Relaxed structures from a DFT study of S on F's site in MgF2 (P42/mnm)

They can include metastable forms and reference structures, such as a clean host or a free molecule. Learned potentials proposed many of the starting structures, and made any amorphous part.

A periodic cell (F127Mg64S, charge +4, atomic moments summing to 0.8 μB), relaxed in r2SCAN:
192
Lattice="-9.2388 -9.2388 0 9.2388 -9.2388 0 0 -9.2388 12.1788" pbc="T T T"
F -1.316 -15.279 0.041
F 1.379 -12.537 0.017
F -6.025 -10.719 0.006
Mg 4.601 -9.259 0.004
F 6.064 -7.873 0.018
F 1.353 -7.847 0.011
F 3.221 -6.04 0.022
Mg 4.609 -4.635 0.002
F 1.306 -3.157 0.017
F -1.456 -1.52 0.039
F -6.034 -6.228 0.114
F -3.492 -7.719 0.22
S 1.673 -16.467 1.447
F -0.785 -17.529 1.493
Mg -2.346 -16.155 1.523
F -3.675 -14.741 1.521
F -5.544 -12.972 1.521
F -0.855 -13.041 1.53
F 3.626 -13.044 1.518
Mg -6.941 -11.612 1.522
Mg -2.296 -11.589 1.524
Mg 6.838 -11.636 1.522
Mg 2.281 -11.542 1.524
F 0.894 -10.183 1.52
F 5.517 -10.179 1.52
F -3.706 -10.147 1.527
F -8.254 -9.985 1.501
F -5.739 -8.569 1.54
F -0.944 -8.42 1.52
F 3.689 -8.369 1.521
Mg 2.296 -6.951 1.517
Mg -4.774 -6.949 1.55
Mg -2.034 -6.891 1.522
F 0.855 -5.55 1.521
F -3.698 -5.423 1.496
F -1.01 -3.804 1.519
F 0.996 -15.052 1.562
F -3.468 -7.719 2.833
F 1.279 -16.949 2.905
F -3.174 -17.111 3.021
F 3.347 -15.38 2.972
F -1.309 -15.283 3.016
Mg -4.627 -13.874 3.041
F 1.378 -12.523 3.029
F -7.932 -12.399 3.023
F 7.787 -10.757 2.998
F -6.035 -10.719 3.045
F -1.385 -10.707 3.048
F 3.226 -10.719 3.05
Mg 4.604 -9.257 3.039
F 1.355 -7.847 3.024
F 3.223 -6.038 3.013
Mg -0.162 -18.674 3.072
Mg 4.562 -13.699 3.141
F -3.215 -12.448 3.053
F 5.958 -12.442 3.07
Mg -4.609 -9.458 3.129
Mg 0.005 -9.279 3.056
F -1.427 -6.04 3.101
Mg -0.011 -4.618 3.054
Mg -0.137 -13.727 3.213
F 0.949 -19.329 4.512
F -0.865 -17.571 4.503
F 3.668 -17.582 4.487
F -3.667 -14.758 4.532
F 0.976 -14.777 4.502
F -5.546 -12.962 4.538
F 5.539 -10.154 4.546
F -1.016 -8.361 4.514
F 3.693 -8.352 4.538
Mg 2.305 -6.934 4.521
F 0.914 -5.511 4.544
Mg -2.314 -16.184 4.564
F 5.463 -14.766 4.55
F 3.615 -13.001 4.641
F 8.283 -12.974 4.556
Mg -6.956 -11.592 4.586
Mg 6.906 -11.564 4.601
Mg -2.32 -11.544 4.618
Mg 2.277 -11.536 4.603
F 0.884 -10.162 4.569
F -3.674 -10.121 4.627
Mg -2.335 -6.899 4.632
Mg 2.462 -16.05 4.745
F -0.95 -12.942 4.704
F -6 -15.274 6.024
F 1.358 -7.831 6.023
F 1.36 -21.681 6.085
F -1.371 -19.871 6.055
Mg 0.021 -18.459 6.105
Mg 4.601 -18.489 6.149
F -3.215 -17.088 6.066
F 1.428 -17.038 6.069
F 5.954 -17.049 6.087
F -1.35 -15.298 6.058
F 7.831 -15.269 6.107
Mg -4.615 -13.86 6.054
F 1.379 -12.471 6.104
F -3.246 -12.433 6.105
F 6 -12.444 6.092
F 3.221 -10.653 6.091
F -6.032 -10.633 6.062
F -1.403 -10.626 6.109
Mg -0.029 -9.227 6.08
Mg 4.615 -9.245 6.062
Mg -0.009 -4.626 6.071
F 3.282 -15.238 6.225
Mg 0.009 -13.879 6.17
Mg 4.637 -13.822 6.18
Mg -6.933 -16.183 7.495
F -0.932 -22.206 7.584
Mg -2.302 -20.777 7.602
Mg 2.298 -20.787 7.605
F -3.699 -19.376 7.585
F 0.921 -19.365 7.617
F -5.551 -17.58 7.586
F -0.914 -17.561 7.609
F 3.679 -17.588 7.636
Mg -2.316 -16.174 7.583
Mg 6.916 -16.176 7.64
F -8.316 -14.785 7.582
F -3.678 -14.752 7.569
F 0.921 -14.782 7.649
F -0.928 -12.96 7.643
F -5.542 -12.941 7.564
Mg -2.299 -11.534 7.621
Mg 2.3 -11.54 7.621
F -3.701 -10.137 7.642
F 0.924 -10.116 7.605
F -0.92 -8.322 7.615
Mg 2.301 -16.185 7.702
F 5.56 -14.751 7.656
F 3.691 -12.938 7.664
F -5.956 -15.236 8.98
Mg -4.6 -13.826 9.045
Mg -0.004 -23.124 9.056
F -3.25 -21.673 9.122
F 1.38 -21.734 9.131
F -1.401 -19.874 9.116
F 3.219 -19.905 9.138
Mg -4.632 -18.494 9.072
Mg -0.027 -18.472 9.14
F -7.808 -17.041 9.117
F -3.288 -17.046 9.14
F -1.423 -15.26 9.126
F -3.233 -12.453 9.135
F 1.351 -12.424 9.147
Mg 0.024 -9.213 9.112
Mg 4.606 -18.485 9.16
F 1.359 -17.077 9.187
F 6.021 -17.09 9.165
F 3.237 -15.28 9.186
F 7.887 -15.305 9.167
Mg -0.009 -13.863 9.154
Mg 4.617 -13.862 9.167
F -1.366 -10.624 9.175
F 3.209 -10.627 9.165
Mg -6.781 -16.069 10.431
F -0.946 -22.196 10.53
F 3.602 -22.264 10.595
Mg -2.321 -20.788 10.608
Mg 2.273 -20.782 10.627
F -3.672 -19.353 10.604
Mg -2.34 -16.145 10.598
Mg -2.33 -11.562 10.619
Mg 2.289 -11.585 10.643
F 0.881 -19.409 10.655
F 5.538 -19.393 10.672
F -5.593 -17.587 10.745
F -1.018 -17.604 10.706
F 3.685 -17.6 10.685
F 8.41 -17.54 10.729
Mg 2.303 -16.177 10.69
Mg 6.926 -16.18 10.664
F -3.82 -14.797 10.699
F 0.914 -14.752 10.675
F 5.57 -14.756 10.69
F -0.955 -12.973 10.669
F 3.688 -12.963 10.684
F 0.976 -10.052 10.719
F 0.963 -24.091 10.777
Mg -0.142 -22.971 12.031
Mg 4.572 -22.922 12.095
F 5.961 -21.671 12.142
Mg -4.606 -18.693 12.106
F -1.427 -15.285 12.118
Mg -0.171 -9.44 12.143
F -3.217 -21.686 12.173
F -1.384 -19.951 12.176
F 3.227 -19.967 12.173
Mg 0.004 -18.519 12.164
Mg -0.009 -13.86 12.167

A periodic cell (F51Mg26S, charge +5), relaxed in HSE06:
78
Lattice="9.2388 0 -3.0447 0 4.6194 -9.1341 4.6194 9.2388 0" pbc="T T T"
F 8.266 10.1 -10.761
F 10.162 12.978 -10.795
F 8.3 5.444 -10.693
Mg 6.873 6.863 -10.688
Mg 11.434 11.578 -10.728
F 10.377 8.263 -10.495
Mg 4.697 4.568 -9.312
Mg 9.128 4.473 -9.185
F 7.845 7.726 -9.166
Mg 4.756 9.361 -9.15
F 10.448 10.65 -9.16
F 12.402 12.303 -9.177
F 7.959 12.439 -9.226
F 5.926 6.023 -9.143
Mg 11.571 9.159 -9.135
Mg 8.762 9.349 -9.12
F 6.091 10.727 -9.127
F 2.963 7.426 -8.91
F 10.394 8.302 -7.851
F 12.83 9.856 -7.888
F 5.483 3.827 -7.66
F 0.998 3.902 -7.727
F 8.313 5.432 -7.678
F 3.271 5.468 -7.726
S 2.148 6.62 -7.7
F 5.579 8.353 -7.681
Mg 7.027 11.736 -7.684
Mg 6.946 6.836 -7.648
Mg 11.459 11.678 -7.575
F 8.278 10.164 -7.516
F 3.561 9.88 -7.447
F 3.149 7.383 -6.664
F 3.319 3.342 -6.169
F 1.492 5.996 -6.166
F 7.85 7.825 -6.169
F 10.657 10.604 -6.167
F 6.028 10.948 -6.208
F 7.868 3.109 -6.12
Mg 9.196 4.509 -6.122
F 5.949 6.062 -6.147
Mg 9.25 9.227 -6.062
Mg 5.185 9.338 -6.106
Mg 4.813 4.53 -5.958
F 10.541 5.904 -5.963
Mg 2.403 2.437 -4.688
F 8.254 5.425 -4.658
Mg 6.96 2.229 -4.55
F 0.978 3.811 -4.64
F 3.749 5.504 -4.602
Mg 6.958 6.882 -4.604
F 5.533 8.272 -4.602
F 10.166 8.299 -4.601
F 12.98 10.096 -4.589
F 8.291 10.172 -4.636
F 10.145 3.55 -4.516
F 5.65 3.687 -4.485
Mg 11.48 6.824 -4.519
Mg 2.256 6.638 -4.326
F 5.928 10.657 -3.286
Mg 9.124 4.607 -3.157
F 5.986 1.369 -3.071
F 3.263 3.253 -3.14
F 7.85 7.832 -3.124
Mg 13.656 9.074 -3.092
Mg 4.612 9.151 -3.07
Mg 9.189 9.254 -3.141
F 7.918 3.102 -3.001
Mg 4.69 4.613 -3.005
F 10.595 5.889 -2.99
F 5.982 6.069 -3.042
F 12.494 7.607 -3.039
F 3.21 7.722 -3.03
Mg 2.282 2.277 -1.865
Mg 6.935 7.007 -1.605
F 3.585 0.901 -1.532
F 5.511 3.684 -1.461
F 3.643 5.393 -1.458
F 5.61 8.47 -1.484

A periodic cell (F51Mg26S, charge +4, net moment 1 μB), relaxed in HSE06:
78
Lattice="9.2388 0 -3.0447 0 4.6194 -9.1341 4.6194 9.2388 0" pbc="T T T"
F 8.379 5.526 -10.674
Mg 6.888 6.903 -10.657
F 10.199 7.92 -10.653
F 8.391 10.105 -10.658
Mg 11.391 11.45 -10.66
F 10.106 12.918 -10.655
F 10.607 6.12 -9.252
Mg 9.119 4.445 -9.168
Mg 4.671 4.619 -9.158
F 7.821 7.889 -9.173
F 12.447 12.266 -9.173
F 6.068 6.005 -9.089
Mg 4.709 9.311 -9.122
F 10.646 10.482 -9.115
F 6.097 10.626 -9.12
F 7.853 12.518 -9.123
F 2.793 7.588 -8.967
Mg 9.075 9.365 -8.987
F 5.546 3.622 -7.699
F 0.927 3.791 -7.67
F 8.424 5.503 -7.685
S 1.941 6.691 -7.74
Mg 7.109 6.898 -7.666
F 3.643 10.098 -7.705
F 10.008 8.306 -7.584
Mg 11.524 11.472 -7.579
Mg 6.94 11.627 -7.634
F 3.876 5.594 -7.45
Mg 11.44 7.036 -7.456
F 5.322 8.163 -7.487
F 8.289 10.223 -7.496
F 12.961 10.169 -7.463
F 5.991 10.708 -6.158
F 3.2 3.249 -6.103
F 7.773 3.23 -6.086
Mg 4.806 4.224 -6.061
Mg 9.245 4.527 -6.143
F 6.125 5.88 -6.119
F 10.672 5.909 -6.108
Mg 4.566 6.927 -6.142
F 7.772 7.864 -6.111
Mg 4.475 9.613 -6.06
Mg 9.207 9.252 -6.014
F 10.608 10.646 -6.036
F 3.082 8.052 -5.923
F 3.822 5.707 -4.773
F 5.39 8.171 -4.771
F 8.351 5.54 -4.678
Mg 2.313 2.298 -4.639
F 0.894 3.665 -4.638
F 10.084 8.244 -4.557
F 8.445 0.932 -4.493
Mg 6.981 2.25 -4.529
F 10.101 3.576 -4.549
Mg 11.46 6.817 -4.535
Mg 7.063 6.966 -4.528
F 8.32 10.164 -4.526
F 5.58 3.672 -4.438
F 3.2 3.336 -3.182
Mg 9.081 4.658 -3.169
F 6.06 10.573 -3.118
F 6.061 1.338 -3.026
F 7.852 3.198 -2.992
Mg 4.658 4.665 -3.015
F 10.582 5.843 -3.028
F 6.058 6.048 -3.047
F 12.32 7.708 -3.02
F 3.219 7.805 -2.952
F 7.818 7.888 -3.015
Mg 13.638 9.026 -3.045
Mg 4.642 9.189 -2.989
Mg 9.247 9.246 -3.033
Mg 2.366 2.368 -1.784
F 3.679 0.989 -1.455
F 5.421 3.633 -1.454
F 3.677 5.443 -1.479
Mg 6.972 6.959 -1.504
F 5.546 8.347 -1.443

A periodic cell (F51Mg26S, charge +3), relaxed in HSE06:
78
Lattice="9.2388 0 -3.0447 0 4.6194 -9.1341 4.6194 9.2388 0" pbc="T T T"
Mg 6.817 6.941 -10.681
F 10.103 8.119 -10.68
F 8.291 10.061 -10.68
Mg 11.423 11.41 -10.678
F 10.183 12.945 -10.709
F 8.148 5.411 -10.621
F 10.368 6.168 -9.336
Mg 4.649 4.448 -9.196
Mg 9.046 4.389 -9.154
F 3.369 7.771 -9.208
F 7.86 7.783 -9.198
Mg 4.598 9.419 -9.232
F 5.965 10.747 -9.152
F 12.405 12.241 -9.173
F 7.917 12.317 -9.166
F 10.546 10.556 -9.135
F 5.768 6.169 -8.994
Mg 9.069 9.329 -9.037
F 3.626 5.224 -7.652
F 8.286 5.434 -7.687
S 1.578 6.684 -7.743
F 10.147 8.318 -7.668
F 5.532 8.407 -7.653
F 5.605 3.693 -7.642
F 0.931 3.852 -7.648
Mg 7.097 6.934 -7.641
Mg 4.235 6.995 -7.586
F 3.616 10.034 -7.632
Mg 11.509 11.465 -7.582
Mg 6.918 11.597 -7.633
F 8.207 10.093 -7.532
F 12.902 10.116 -7.526
F 5.748 6.19 -6.315
F 10.618 6.037 -6.177
F 3.263 3.139 -6.111
F 7.872 3.161 -6.105
Mg 4.664 4.445 -6.082
Mg 9.263 4.564 -6.148
F 7.849 7.797 -6.112
Mg 9.232 9.224 -6.058
F 10.587 10.642 -6.059
F 5.926 10.78 -6.141
F 3.43 7.826 -6.014
Mg 4.608 9.424 -6.014
F 0.942 3.753 -4.654
F 3.67 5.525 -4.683
F 8.198 5.513 -4.737
Mg 2.314 2.299 -4.619
Mg 6.932 2.291 -4.567
F 5.638 3.789 -4.568
Mg 11.451 6.873 -4.584
Mg 6.883 7.01 -4.594
F 10.139 8.316 -4.565
F 5.587 8.464 -4.559
F 8.261 10.091 -4.568
F 8.359 0.928 -4.478
F 10.169 3.681 -4.515
Mg 2.448 7.064 -4.467
F 3.304 3.257 -3.192
Mg 9.019 4.707 -3.205
Mg 4.636 4.689 -3.114
F 10.522 5.921 -3.07
F 5.969 6.117 -3.083
F 7.868 7.786 -3.056
Mg 9.204 9.232 -3.065
F 5.942 1.43 -3.049
F 1.412 1.503 -3.027
F 7.857 3.17 -3.022
F 12.404 7.644 -3.034
Mg 13.628 9.076 -3.031
Mg 4.676 9.297 -2.98
F 3.284 7.859 -2.935
Mg 2.483 2.451 -1.696
F 3.614 5.493 -1.609
Mg 6.914 6.958 -1.553
F 3.637 0.867 -1.475
F 5.534 3.805 -1.546
F 5.601 8.465 -1.416

A periodic cell (F51Mg26S, charge +2, net moment 1 μB), relaxed in HSE06:
78
Lattice="9.2388 0 -3.0447 0 4.6194 -9.1341 4.6194 9.2388 0" pbc="T T T"
F 10.059 8.054 -10.803
Mg 6.829 6.95 -10.671
F 8.322 10.068 -10.668
Mg 11.483 11.454 -10.68
F 10.183 12.941 -10.714
F 8.088 5.401 -10.602
F 3.474 7.871 -9.3
Mg 4.689 4.454 -9.181
F 7.847 7.797 -9.173
Mg 4.645 9.45 -9.248
F 10.597 10.561 -9.158
F 7.926 12.345 -9.169
F 12.46 12.319 -9.172
Mg 9.15 4.535 -9.112
F 6.017 10.746 -9.141
F 10.394 6.051 -8.979
F 5.779 6.171 -9.025
Mg 9.129 9.292 -9.048
S 1.461 6.572 -8.043
F 0.927 3.82 -7.651
F 3.688 5.218 -7.657
F 5.624 3.675 -7.633
F 8.191 5.394 -7.607
Mg 7.051 6.93 -7.628
Mg 11.543 6.942 -7.644
Mg 4.072 7.033 -7.649
F 5.496 8.366 -7.641
F 10.136 8.368 -7.63
F 3.669 10.08 -7.643
F 8.236 10.119 -7.563
Mg 11.554 11.489 -7.597
Mg 6.939 11.614 -7.618
F 12.933 10.14 -7.54
F 5.771 6.184 -6.264
F 3.26 3.148 -6.08
F 7.866 3.148 -6.07
Mg 4.664 4.472 -6.085
Mg 9.23 4.566 -6.123
F 10.583 6.008 -6.131
F 3.361 7.849 -6.075
F 7.835 7.817 -6.109
Mg 9.231 9.239 -6.068
F 5.969 10.731 -6.138
F 10.59 10.656 -6.073
Mg 4.612 9.398 -6.019
F 3.7 5.516 -4.665
F 8.202 5.511 -4.684
Mg 2.294 2.292 -4.593
Mg 6.912 2.285 -4.564
F 0.892 3.674 -4.58
F 5.624 3.779 -4.567
Mg 11.466 6.9 -4.622
Mg 6.875 6.991 -4.6
F 10.135 8.334 -4.562
F 5.571 8.438 -4.563
F 8.266 10.105 -4.563
F 8.311 0.891 -4.498
F 10.165 3.688 -4.524
F 3.294 3.246 -3.156
Mg 9.069 4.691 -3.175
Mg 4.631 4.695 -3.114
F 10.563 5.938 -3.068
F 5.985 6.115 -3.071
F 12.41 7.683 -3.065
F 3.223 7.829 -3.05
F 7.859 7.803 -3.059
Mg 9.2 9.237 -3.059
F 5.925 1.443 -3.039
F 1.414 1.452 -2.994
F 7.847 3.168 -3.038
Mg 13.632 9.124 -3.001
Mg 4.633 9.246 -2.99
Mg 2.456 2.44 -1.654
F 5.594 3.85 -1.57
F 3.661 5.55 -1.615
F 3.64 0.866 -1.454
Mg 6.933 6.964 -1.549
F 5.572 8.441 -1.415

A periodic cell (F51Mg26S, charge +1), relaxed in HSE06:
78
Lattice="9.2388 0 -3.0447 0 4.6194 -9.1341 4.6194 9.2388 0" pbc="T T T"
F 10.083 7.684 -11.196
Mg 6.871 6.942 -10.66
F 8.389 10.053 -10.654
F 10.14 12.905 -10.661
F 8.14 5.43 -10.601
Mg 11.487 11.451 -10.611
Mg 9.248 4.638 -9.152
F 7.867 7.835 -9.163
Mg 4.701 4.594 -9.142
F 5.993 6.069 -9.124
F 10.729 6.071 -9.139
F 3.351 7.897 -9.09
Mg 4.683 9.311 -9.12
F 10.625 10.519 -9.122
F 6.074 10.67 -9.14
F 12.44 12.405 -9.137
F 7.882 12.467 -9.121
S 1.19 6.227 -9.04
Mg 9.103 9.313 -8.993
F 8.315 5.534 -7.657
F 5.587 3.665 -7.62
F 3.891 5.475 -7.581
Mg 6.932 6.935 -7.61
Mg 11.561 6.958 -7.566
F 10.112 8.341 -7.61
F 5.545 8.353 -7.577
F 3.723 10.135 -7.58
F 12.985 10.168 -7.561
Mg 11.578 11.516 -7.6
Mg 6.917 11.624 -7.597
F 5.415 12.892 -7.633
Mg 2.768 6.938 -7.451
F 8.276 10.189 -7.527
Mg 9.206 4.623 -6.161
F 7.855 3.188 -6.065
F 3.23 3.268 -6.1
Mg 4.713 4.567 -6.063
F 6.041 6.037 -6.081
F 10.599 6.029 -6.138
F 7.833 7.859 -6.1
F 10.599 10.643 -6.104
F 6.038 10.691 -6.092
F 3.256 7.962 -5.974
Mg 9.232 9.235 -6.044
Mg 4.687 9.315 -6.039
F 10.22 3.848 -4.665
Mg 2.322 2.337 -4.595
Mg 6.883 2.273 -4.581
F 0.911 3.729 -4.607
F 3.774 5.592 -4.6
F 8.292 5.556 -4.636
Mg 11.455 6.822 -4.58
Mg 6.926 6.976 -4.572
F 12.762 10.008 -4.575
F 5.585 3.739 -4.544
F 10.119 8.286 -4.545
F 5.568 8.384 -4.518
F 8.326 10.154 -4.547
F 3.312 3.306 -3.179
Mg 9.128 4.626 -3.177
F 7.792 3.202 -3.082
Mg 4.675 4.709 -3.065
F 5.98 1.399 -3.037
F 1.445 1.475 -3.033
F 10.587 5.881 -2.989
F 6.054 6.084 -3.008
F 12.315 7.637 -3.041
F 3.244 7.798 -2.989
F 7.854 7.839 -3.02
Mg 13.495 9.04 -3.001
Mg 9.227 9.238 -3.032
Mg 4.644 9.273 -2.993
Mg 2.511 2.535 -1.656
F 3.73 0.948 -1.5
F 5.547 3.765 -1.53
F 3.692 5.501 -1.527
Mg 6.964 6.975 -1.503
F 5.553 8.443 -1.39

A periodic cell (F51Mg26S, net moment 1 μB), relaxed in HSE06:
78
Lattice="9.2388 0 -3.0447 0 4.6194 -9.1341 4.6194 9.2388 0" pbc="T T T"
F 8.156 5.391 -10.632
Mg 6.902 6.909 -10.648
F 10.202 8.402 -10.607
F 8.319 10.141 -10.639
Mg 11.459 11.465 -10.593
F 10.109 12.922 -10.63
Mg 9.237 4.631 -9.153
Mg 4.623 4.659 -9.121
S 1.322 5.939 -9.128
F 6 6.054 -9.11
F 10.663 6.05 -9.086
F 7.844 7.816 -9.143
F 3.308 7.932 -9.128
Mg 9.211 9.229 -9.107
Mg 4.667 9.293 -9.119
F 6.059 10.642 -9.13
F 10.603 10.618 -9.061
F 12.423 12.435 -9.117
F 7.801 12.533 -9.129
F 5.526 3.72 -7.607
F 8.306 5.518 -7.622
F 3.798 5.616 -7.566
Mg 6.928 6.936 -7.601
Mg 11.547 6.936 -7.569
F 10.132 8.327 -7.591
F 5.546 8.355 -7.582
F 3.702 10.135 -7.568
F 8.312 10.158 -7.606
F 12.975 10.178 -7.571
Mg 6.932 11.573 -7.614
Mg 11.55 11.554 -7.587
F 5.388 12.791 -7.585
Mg 2.473 7.101 -7.482
F 7.847 3.195 -6.057
F 3.215 3.267 -6.116
Mg 4.647 4.635 -6.076
Mg 9.209 4.609 -6.108
F 6.047 6.031 -6.07
F 10.601 5.997 -6.117
F 7.846 7.846 -6.088
Mg 9.234 9.248 -6.084
F 6.068 10.635 -6.094
F 10.603 10.661 -6.091
F 3.276 7.912 -5.954
Mg 4.669 9.287 -6.041
Mg 2.318 2.329 -4.606
Mg 6.911 2.285 -4.562
F 0.898 3.71 -4.586
F 5.57 3.731 -4.569
F 10.205 3.782 -4.604
F 8.321 5.515 -4.563
F 3.748 5.57 -4.566
Mg 11.462 6.84 -4.586
Mg 6.953 6.948 -4.561
F 10.117 8.3 -4.567
F 12.785 10.012 -4.577
F 8.341 10.163 -4.567
F 5.562 8.352 -4.529
F 3.288 3.294 -3.17
F 1.44 1.439 -3.083
Mg 4.676 4.673 -3.06
F 5.997 1.404 -3.047
F 7.872 3.159 -3.035
Mg 9.223 4.583 -3.038
F 6.077 6.017 -3.049
F 10.568 5.97 -3.026
F 12.282 7.652 -3.025
F 3.192 7.819 -3.011
F 7.832 7.865 -3.023
Mg 13.569 8.961 -3.037
Mg 9.245 9.232 -3.045
Mg 4.636 9.251 -3.007
Mg 2.476 2.482 -1.642
F 3.798 0.99 -1.549
F 5.55 3.735 -1.532
F 3.708 5.517 -1.536
Mg 6.939 6.941 -1.518
F 5.401 8.17 -1.53

A periodic cell (F51Mg26S, charge -1), relaxed in HSE06:
78
Lattice="9.2388 0 -3.0447 0 4.6194 -9.1341 4.6194 9.2388 0" pbc="T T T"
F 8.326 10.1 -10.653
F 8.027 5.293 -10.562
Mg 6.915 6.908 -10.649
Mg 11.474 11.469 -10.604
F 10.137 12.945 -10.633
F 10.394 8.612 -10.445
Mg 9.231 4.63 -9.167
Mg 4.601 4.65 -9.121
F 5.948 6.093 -9.098
F 10.635 6.051 -9.066
F 7.89 7.798 -9.141
F 3.383 7.853 -9.115
Mg 4.655 9.273 -9.115
Mg 9.219 9.286 -9.093
F 6.036 10.648 -9.13
F 12.489 12.374 -9.099
F 7.852 12.452 -9.124
F 10.551 10.745 -9.027
F 5.569 3.773 -7.598
F 3.722 5.537 -7.573
F 8.273 5.493 -7.632
Mg 6.931 6.938 -7.608
F 5.6 8.389 -7.576
F 10.183 8.393 -7.591
F 3.704 10.119 -7.566
F 8.274 10.126 -7.577
F 12.934 10.114 -7.581
Mg 6.92 11.568 -7.61
Mg 11.566 11.569 -7.57
F 5.454 12.862 -7.601
Mg 2.398 7.028 -7.539
F 10.549 6.124 -6.157
F 3.229 3.226 -6.11
Mg 4.627 4.635 -6.08
Mg 9.23 4.656 -6.126
F 6.023 6.046 -6.074
F 7.881 7.804 -6.085
Mg 9.251 9.239 -6.074
F 6.026 10.657 -6.083
F 10.568 10.706 -6.095
F 7.9 3.175 -6.046
F 3.336 7.811 -6.011
Mg 4.662 9.254 -6.045
F 10.409 3.994 -4.768
F 12.658 9.902 -4.658
Mg 2.318 2.323 -4.587
Mg 6.927 2.282 -4.55
F 0.925 3.739 -4.597
F 5.549 3.723 -4.601
F 3.711 5.509 -4.551
F 8.336 5.47 -4.555
Mg 11.481 6.837 -4.582
Mg 2.326 6.949 -4.555
Mg 6.976 6.9 -4.553
F 10.146 8.319 -4.555
F 8.319 10.124 -4.573
F 5.588 8.34 -4.539
F 1.41 1.42 -3.111
F 3.328 3.19 -3.126
F 5.966 1.417 -3.042
S 10.121 1.781 -3.045
F 7.665 3.316 -3.034
Mg 9.369 4.37 -3.041
Mg 4.674 4.619 -3.05
F 6.039 6.018 -3.05
F 10.569 5.984 -3.028
F 12.377 7.654 -3.029
F 3.256 7.751 -3.037
F 7.855 7.827 -3.032
Mg 13.654 9.04 -3.049
Mg 4.636 9.227 -3.005
Mg 9.24 9.226 -3.037
Mg 2.409 2.405 -1.587
F 3.73 0.913 -1.541
F 5.553 3.736 -1.5
F 3.706 5.494 -1.537
Mg 6.962 6.904 -1.526
F 5.481 8.224 -1.522

A periodic cell (F51Mg26S, charge +3), relaxed in DD-RSH-CAM:
78
Lattice="9.2388 0 -3.0447 0 4.6194 -9.1341 4.6194 9.2388 0" pbc="T T T"
Mg 6.821 6.955 -10.683
F 10.081 8.072 -10.666
F 8.319 10.062 -10.676
Mg 11.411 11.397 -10.673
F 10.146 12.918 -10.7
F 8.147 5.406 -10.616
F 10.364 6.157 -9.373
Mg 4.652 4.44 -9.187
Mg 9.011 4.367 -9.152
F 3.414 7.783 -9.227
F 7.842 7.793 -9.184
Mg 4.616 9.415 -9.234
F 5.999 10.722 -9.15
F 12.359 12.245 -9.165
F 7.875 12.352 -9.16
F 10.553 10.532 -9.139
F 5.792 6.166 -8.995
Mg 9.064 9.33 -9.024
S 1.527 6.667 -7.751
F 3.699 5.238 -7.654
F 8.301 5.435 -7.689
F 10.145 8.319 -7.662
F 5.501 8.399 -7.652
F 5.582 3.651 -7.635
F 0.867 3.804 -7.641
Mg 7.089 6.919 -7.64
Mg 4.227 7.007 -7.599
F 3.645 10.058 -7.632
Mg 11.504 11.451 -7.576
Mg 6.913 11.589 -7.627
F 8.241 10.117 -7.527
F 12.926 10.129 -7.534
F 5.754 6.195 -6.335
Mg 9.261 4.569 -6.153
F 10.646 6.037 -6.176
F 3.224 3.171 -6.113
F 7.858 3.164 -6.102
Mg 4.656 4.449 -6.092
F 7.826 7.808 -6.119
Mg 9.232 9.225 -6.052
F 10.614 10.621 -6.054
F 5.961 10.752 -6.13
F 3.441 7.825 -6.021
Mg 4.62 9.421 -6.013
F 0.897 3.727 -4.655
F 3.705 5.55 -4.67
F 8.225 5.531 -4.738
Mg 2.319 2.304 -4.621
Mg 6.929 2.293 -4.567
F 5.608 3.773 -4.582
Mg 11.452 6.87 -4.583
Mg 6.896 7.032 -4.586
F 10.114 8.3 -4.565
F 8.289 10.107 -4.564
F 8.358 0.923 -4.474
F 10.172 3.697 -4.526
Mg 2.471 7.078 -4.454
F 5.569 8.456 -4.545
F 3.294 3.284 -3.204
Mg 9.017 4.721 -3.214
Mg 4.651 4.697 -3.119
F 10.53 5.913 -3.07
F 6.01 6.103 -3.089
Mg 9.215 9.232 -3.061
F 5.971 1.424 -3.044
F 1.447 1.502 -3.019
F 7.844 3.189 -3.033
F 12.351 7.651 -3.029
F 7.846 7.809 -3.044
Mg 13.59 9.048 -3.032
Mg 4.677 9.312 -2.975
F 3.265 7.877 -2.933
Mg 2.518 2.474 -1.712
F 5.535 3.81 -1.562
F 3.653 5.518 -1.604
F 3.676 0.887 -1.484
Mg 6.911 6.964 -1.545
F 5.55 8.432 -1.42
